Tetragonal Ga2BP2As from first principles

This crystal was derived from Al2BP2As (I-4m2; itself made from AlP by substitution) by replacing Al by Ga.

VASP relaxed the cell in r2SCAN, with PBE PAW potentials (B, P, Ga_d, As), a 520 eV cutoff, Gaussian smearing of 0.1 eV. That geometry also served for the hybrid HSE06 (VASP). A copy was also relaxed with PBEsol (VASP).

Computing times, on virtual CPUs of a shared Intel Xeon server
Method | k-points | One run
r2SCAN (VASP) | 10×10×10 | 3.6 min on 1 CPU
PBEsol (VASP) | 10×10×10 | 1.7 min on 1 CPU
MS2 (VASP) | 10×10×10 | 5.2 min on 1 CPU
HSE06 (VASP) | 5×5×5 | 4.3 min on 16 CPUs
One run is the wall time to compute the 6-atom cell from scratch, at fixed geometry with those k-points, plus any analysis of its bands, orbitals and charges, which differs between methods.

The formation energy's elemental references include orthorhombic P. The hardness isn't simulated, but is estimated as 0.151 times the shear modulus, by Teter's empirical rule. In tests on known covalent crystals, that was typically within 20% of the measured hardness, and at times 50% off. It leaves out the hardening of real samples by alloying, dopants and other defects.

The crystal is tetragonal, I-4m2 (No. 119), with a = 3.654 Å, c = 16.075 Å. Its sites are B 2a (0, 0, 0); Ga 4e (0, 0, 0.3444); P 4f (1/2, 0, 0.0663); As 2c (0, 1/2, 1/4). Ga has 2 As at 2.37 and 2 P at 2.32 Å; B has 4 P at 2.12 Å.

Band gap (eV): r2SCAN gives 0.69, HSE06 gives 1.19, PBEsol gives 0.30
Formation energy (eV/atom): r2SCAN gives −0.244, PBEsol gives −0.153
Volume per atom (Å³): r2SCAN gives 17.88, PBEsol gives 17.71
Bulk modulus (GPa): r2SCAN gives 100, PBEsol gives 98
Vickers hardness estimate (GPa): r2SCAN gives 10.2, PBEsol gives 9.2
Harmonic-mean electron mass (m_e): r2SCAN gives 0.332

In r2SCAN the valence edge is mainly P p and As p; the conduction edge is mainly B p.

At 0 K, PBEsol finds no imaginary vibration at the zone centre.